Relaxed structures: SiGe2N4

Biaxial strain was applied to SiGe2N4 in the (010) plane. Positive strain is tensile. Indices refer to the conventional cell of the ordered crystal (P21/m). On the hexagonal axes of the simpler crystal in which Ge and Si aren't told apart, (010) is of the type {0001}. The atoms and the rest of the lattice relaxed, so that the only stress is the imposed one.

SiGe2N4 (P21/m), +1% biaxial strain in the (010) plane, relaxed in PBEsol (VASP):
{"group": "P2_1/m", "cell": {"a": 7.957, "b": 3.009, "c": 7.99, "beta": 119.57}, "sites": [["Ge", "2e", 0.1676, 0.75, 0.7623], ["Ge", "2e", 0.4059, 0.25, 0.1773], ["N", "2e", 0.0163, 0.25, 0.693], ["N", "2e", 0.3, 0.25, 0.3403], ["N", "2e", 0.3285, 0.75, 0.0273], ["N", "2e", 0.3298, 0.75, 0.6585], ["Si", "2e", 0.2352, 0.75, 0.4099]]}

SiGe2N4 (P21/m), +2% biaxial strain in the (010) plane, relaxed in PBEsol (VASP):
{"group": "P2_1/m", "cell": {"a": 8.036, "b": 2.998, "c": 8.069, "beta": 119.57}, "sites": [["Ge", "2e", 0.169, 0.75, 0.7633], ["Ge", "2e", 0.4063, 0.25, 0.1788], ["N", "2e", 0.0167, 0.25, 0.6928], ["N", "2e", 0.2996, 0.25, 0.3405], ["N", "2e", 0.3288, 0.75, 0.0278], ["N", "2e", 0.3296, 0.75, 0.6583], ["Si", "2e", 0.234, 0.75, 0.4103]]}

SiGe2N4 (P21/m), +3% biaxial strain in the (010) plane, relaxed in PBEsol (VASP):
{"group": "P2_1/m", "cell": {"a": 8.115, "b": 2.988, "c": 8.148, "beta": 119.57}, "sites": [["Ge", "2e", 0.1702, 0.75, 0.7641], ["Ge", "2e", 0.4067, 0.25, 0.1802], ["N", "2e", 0.017, 0.25, 0.6927], ["N", "2e", 0.2992, 0.25, 0.3407], ["N", "2e", 0.3291, 0.75, 0.0284], ["N", "2e", 0.3294, 0.75, 0.658], ["Si", "2e", 0.233, 0.75, 0.4106]]}

SiGe2N4 (P21/m), +3% biaxial strain in the (010) plane, other dimensions held, relaxed in PBEsol (VASP):
{"group": "P2_1/m", "cell": {"a": 8.115, "b": 3.022, "c": 8.148, "beta": 119.57}, "sites": [["Ge", "2e", 0.1703, 0.75, 0.7648], ["Ge", "2e", 0.4062, 0.25, 0.1804], ["N", "2e", 0.0181, 0.25, 0.6938], ["N", "2e", 0.2981, 0.25, 0.3409], ["N", "2e", 0.3292, 0.75, 0.0296], ["N", "2e", 0.3293, 0.75, 0.6581], ["Si", "2e", 0.2323, 0.75, 0.4103]]}
